Relaxed structures: Zr5Al3C

In Zr5Al3C, every Zr atom was replaced by Sc, Ti or Nb. Each began in the structure of Zr5Al3C, and the atoms and the lattice relaxed within its symmetry.

Zr5Al3C (P63/mcm), unstable to distortion according to a learned potential, relaxed in r2SCAN (VASP):
{"group": "P6_3/mcm", "cell": {"a": 8.311, "c": 5.635}, "sites": [["Al", "6g", 0, 0.4008, 0.75], ["C", "2b", 0, 0, 0], ["Zr", "4d", "1/3", "2/3", 0], ["Zr", "6g", 0, 0.2232, 0.25]]}

Zr5Al3C (P63/mcm), unstable to distortion according to a learned potential, relaxed in PBEsol (VASP):
{"group": "P6_3/mcm", "cell": {"a": 8.266, "c": 5.534}, "sites": [["Al", "6g", 0, 0.3995, 0.75], ["C", "2b", 0, 0, 0], ["Zr", "4d", "1/3", "2/3", 0], ["Zr", "6g", 0, 0.2238, 0.25]]}

Sc5Al3C (P63/mcm), unstable to distortion according to a learned potential, relaxed in PBEsol (VASP):
{"group": "P6_3/mcm", "cell": {"a": 8.275, "c": 5.785}, "sites": [["Al", "6g", 0, 0.4177, 0.75], ["C", "2b", 0, 0, 0], ["Sc", "4d", "1/3", "2/3", 0], ["Sc", "6g", 0, 0.212, 0.25]]}

Ti5Al3C (P63/mcm), relaxed in PBEsol (VASP):
{"group": "P6_3/mcm", "cell": {"a": 7.747, "c": 5.15}, "sites": [["Al", "6g", 0, 0.4019, 0.75], ["C", "2b", 0, 0, 0], ["Ti", "4d", "1/3", "2/3", 0], ["Ti", "6g", 0, 0.22, 0.25]]}

Nb5Al3C (P63/mcm), relaxed in PBEsol (VASP):
{"group": "P6_3/mcm", "cell": {"a": 7.792, "c": 5.272}, "sites": [["Al", "6g", 0, 0.408, 0.75], ["C", "2b", 0, 0, 0], ["Nb", "4d", "1/3", "2/3", 0], ["Nb", "6g", 0, 0.2301, 0.25]]}

Ti5Al3C (P63/mcm), held on the lattice of Zr5Al3C, relaxed in r2SCAN (VASP):
{"group": "P6_3/mcm", "cell": {"a": 8.311, "c": 5.635}, "sites": [["Al", "6g", 0, 0.4045, 0.75], ["C", "2b", 0, 0, 0], ["Ti", "4d", "1/3", "2/3", 0], ["Ti", "6g", 0, 0.2041, 0.25]]}

Ti5Al3C (P63/mcm), held on the lattice of Zr5Al3C, relaxed in PBEsol (VASP):
{"group": "P6_3/mcm", "cell": {"a": 8.266, "c": 5.534}, "sites": [["Al", "6g", 0, 0.4031, 0.75], ["C", "2b", 0, 0, 0], ["Ti", "4d", "1/3", "2/3", 0], ["Ti", "6g", 0, 0.2035, 0.25]]}
